Relaxed structures: RuIn3

Films of RuIn3 with (001) faces were cut to different thicknesses. Each has the bulk's composition, and bare surfaces. The in-plane lattice was held at the bulk's, and all atoms relaxed.

RuIn3 (P42/mnm), relaxed in PBE (SIESTA):
{"group": "P4_2/mnm", "cell": {"a": 7.114, "c": 7.387}, "sites": [["In", "4c", 0, 0.5, 0], ["In", "8j", 0.1562, 0.1562, 0.2629], ["Ru", "4f", 0.1545, 0.8455, 0.5]]}

The (001) surface of RuIn3 (P42/mnm), 3.6 Å film, relaxed in PBE (SIESTA):
8
Lattice="7.1142 0 0 0 7.1142 0 0 0 16.4315" pbc="T T F"
In 4.785 2.329 6.27
In 2.329 4.785 6.27
In 3.557 0 8.216
Ru 2.715 2.715 8.216
In 0 3.557 8.216
Ru 4.399 4.399 8.216
In 4.785 2.329 10.161
In 2.329 4.785 10.161

The (001) surface of RuIn3 (P42/mnm), 7.2 Å film, relaxed in PBE (SIESTA):
16
Lattice="7.1142 0 0 0 7.1142 0 0 0 20.045" pbc="T T F"
In 4.74 2.374 6.425
In 2.374 4.74 6.425
In 3.557 0 8.012
In 0 3.557 8.012
Ru 2.57 2.57 8.276
Ru 4.544 4.544 8.276
In 1.151 1.151 10.013
In 4.708 2.406 10.032
In 2.406 4.708 10.032
In 5.964 5.964 10.013
Ru 6.128 0.987 11.769
Ru 0.987 6.128 11.769
In 3.557 0 12.033
In 0 3.557 12.033
In 1.183 1.183 13.619
In 5.931 5.931 13.619

The (001) surface of RuIn3 (P42/mnm), 10.8 Å film, relaxed in r2SCAN (VASP):
24
Lattice="7.0301 0 0 0 7.0301 0 0 0 23.6584" pbc="T T F"
In 4.621 2.409 6.541
In 2.409 4.621 6.541
In 3.515 0 7.984
In 0 3.515 7.984
Ru 2.457 2.457 8.277
Ru 4.573 4.573 8.277
In 4.632 2.398 9.927
In 2.398 4.632 9.927
In 1.081 1.081 10.058
In 5.949 5.949 10.058
In 3.515 0 11.829
Ru 5.949 1.081 11.829
In 0 3.515 11.829
Ru 1.081 5.949 11.829
In 1.081 1.081 13.6
In 5.949 5.949 13.6
In 4.632 2.398 13.732
In 2.398 4.632 13.732
Ru 2.457 2.457 15.381
Ru 4.573 4.573 15.381
In 3.515 0 15.675
In 0 3.515 15.675
In 4.621 2.409 17.117
In 2.409 4.621 17.117

The (001) surface of RuIn3 (P42/mnm), 10.8 Å film, relaxed in PBEsol (VASP):
24
Lattice="6.9848 0 0 0 6.9848 0 0 0 23.6584" pbc="T T F"
In 4.6 2.385 6.572
In 2.385 4.6 6.572
In 3.492 0 8.044
In 0 3.492 8.044
Ru 2.459 2.459 8.304
Ru 4.526 4.526 8.304
In 4.614 2.371 9.951
In 2.371 4.614 9.951
In 1.08 1.08 10.065
In 5.905 5.905 10.065
In 3.492 0 11.829
Ru 5.926 1.058 11.829
In 0 3.492 11.829
Ru 1.058 5.926 11.829
In 1.08 1.08 13.593
In 5.905 5.905 13.593
In 4.614 2.371 13.708
In 2.371 4.614 13.708
Ru 2.459 2.459 15.354
Ru 4.526 4.526 15.354
In 3.492 0 15.615
In 0 3.492 15.615
In 4.6 2.385 17.086
In 2.385 4.6 17.086

The (001) surface of RuIn3 (P42/mnm), 10.8 Å film, relaxed in PBE (SIESTA):
24
Lattice="7.1142 0 0 0 7.1142 0 0 0 23.6584" pbc="T T F"
In 4.721 2.393 6.396
In 2.393 4.721 6.396
In 3.557 0 7.965
In 0 3.557 7.965
Ru 2.545 2.545 8.253
Ru 4.569 4.569 8.253
In 4.736 2.378 9.898
In 2.378 4.736 9.898
In 1.099 1.099 9.996
In 6.015 6.015 9.996
In 3.557 0 11.829
Ru 6.043 1.072 11.829
In 0 3.557 11.829
Ru 1.072 6.043 11.829
In 1.099 1.099 13.663
In 6.015 6.015 13.663
In 4.736 2.378 13.761
In 2.378 4.736 13.761
Ru 2.545 2.545 15.406
Ru 4.569 4.569 15.406
In 3.557 0 15.693
In 0 3.557 15.693
In 4.721 2.393 17.263
In 2.393 4.721 17.263
